SmGa6 (Pm-3m)

SmGa6 was derived from SmB6 (Pm-3m) by replacing B by Ga.

How was it computed?
PBEsol: plane-wave DFT (VASP), gave the structure
PET-OMat-S: machine-learned potential, relaxed for itself

Computing times, on virtual CPUs of a shared server
Method | k-points | One run
PBEsol (VASP) | 8×8×8 | 3.4 min on 16 CPUs
PET-OMat-S | n/a | under 1 s on 1 CPU
One run is the wall time to compute the 7-atom cell from scratch, at fixed geometry with those k-points, plus any analysis of its bands, orbitals and charges, which differs between methods.

A machine-learned potential finds that this structure, once disturbed, distorts and gains at least 636 meV per atom. The density of states is a broadened average over interpolated bands, and can be 20% or more from the value at the Fermi level itself. PBEsol: Without U the 4f levels lie too near the Fermi level. The spins were started parallel, and another order may lie lower.

Where are the atoms?
{"space_group": "Pm-3m (No. 221)", "abc_angstrom": [5.882, 5.882, 5.882], "angles": [90, 90, 90], "sites": [["Ga", "6f", 0.1954, 0.5, 0.5], ["Sm", "1a", 0, 0, 0]]}

What is known of its stability?
At 0 K, PET-OMat-S finds it unstable against strain. In PBEsol it is unstable against its elements.

What does the calculation predict?
Property | Method and value
Formation energy (eV/atom) | PBEsol gives 0.179, PET-OMat-S gives 0.403
Spin moment per atom (μB) | PBEsol gives 0.87
Volume per atom (Å³) | PBEsol gives 29.06, PET-OMat-S gives 29.91
Density of states at E_F (states/eV per atom) | PBEsol gives 1.48

It has no band gap in PBEsol, and the states at the Fermi level are mainly Sm f.